Relaxed structures: ScIn2Cu3O6

Films of ScIn2Cu3O6 with (010) faces were cut to different thicknesses. Each has the bulk's composition, and bare surfaces. Indices refer to the conventional cell of the ordered crystal (C2/m). On the hexagonal axes of the simpler crystal in which In and Sc aren't told apart, (010) is of the type {11-20}. The in-plane lattice was held at the bulk's, and all atoms relaxed.

The (010) surface of ScIn2Cu3O6 (C2/m), 4.9 Å film, relaxed in r2SCAN:
12
Lattice="6.0475 -0.0006 0 -1.7786 5.3984 0 0 0 16.2826" pbc="T T F"
In 3.024 0 6.585
O 3.478 1.981 6.584
Cu -0.889 2.699 6.648
O 0.79 3.416 6.584
Cu 0 0 8.141
O 1.664 0.653 8.141
Sc 2.134 2.699 8.141
O 2.605 4.745 8.141
Cu -0.889 2.699 9.635
In 3.024 0 9.698
O 3.478 1.981 9.699
O 0.79 3.416 9.699

The (010) surface of ScIn2Cu3O6 (C2/m), 9.8 Å film, relaxed in r2SCAN:
24
Lattice="6.0475 -0.0006 0 -1.7786 5.3984 0 0 0 21.2062" pbc="T T F"
O 3.482 1.977 6.559
Cu -0.889 2.699 6.647
O 0.787 3.42 6.559
In 3.024 0 6.665
Sc 2.134 2.699 8.019
O 1.69 0.636 8.208
O 2.578 4.762 8.208
Cu 0 0 8.257
O 3.417 2.14 9.704
Cu -0.889 2.699 9.694
O 0.852 3.258 9.704
In 3.024 0 9.855
In 2.134 2.699 11.351
Cu 0 0 11.512
O 1.742 0.559 11.502
O 2.527 4.839 11.502
Cu -0.889 2.699 12.949
O 3.468 2.063 12.998
O 0.801 3.335 12.998
Sc 3.024 0 13.188
In 2.134 2.699 14.541
Cu 0 0 14.559
O 1.676 0.721 14.647
O 2.593 4.677 14.647

The (010) surface of ScIn2Cu3O6 (C2/m), 14.8 Å film, relaxed in r2SCAN:
36
Lattice="6.0475 -0.0006 0 -1.7786 5.3984 0 0 0 26.1298" pbc="T T F"
In 3.024 0 6.646
O 3.482 1.979 6.569
O 0.786 3.419 6.569
Cu -0.889 2.699 6.651
Sc 2.134 2.699 8.038
Cu 0 0 8.247
O 1.69 0.635 8.193
O 2.579 4.763 8.193
O 3.412 2.143 9.727
Cu -0.889 2.699 9.716
O 0.857 3.255 9.727
In 3.024 0 9.821
In 2.134 2.699 11.406
Cu 0 0 11.473
O 1.736 0.555 11.47
O 2.533 4.843 11.47
Sc 3.024 0 13.065
O 3.435 2.093 13.065
Cu -0.889 2.699 13.065
O 0.834 3.305 13.065
Cu 0 0 14.657
O 1.736 0.555 14.66
In 2.134 2.699 14.723
O 2.533 4.843 14.66
In 3.024 0 16.308
O 3.412 2.143 16.403
Cu -0.889 2.699 16.414
O 0.857 3.255 16.403
Cu 0 0 17.883
O 1.69 0.635 17.937
O 2.579 4.763 17.937
Sc 2.134 2.699 18.092
In 3.024 0 19.484
Cu -0.889 2.699 19.479
O 3.482 1.979 19.561
O 0.786 3.419 19.561
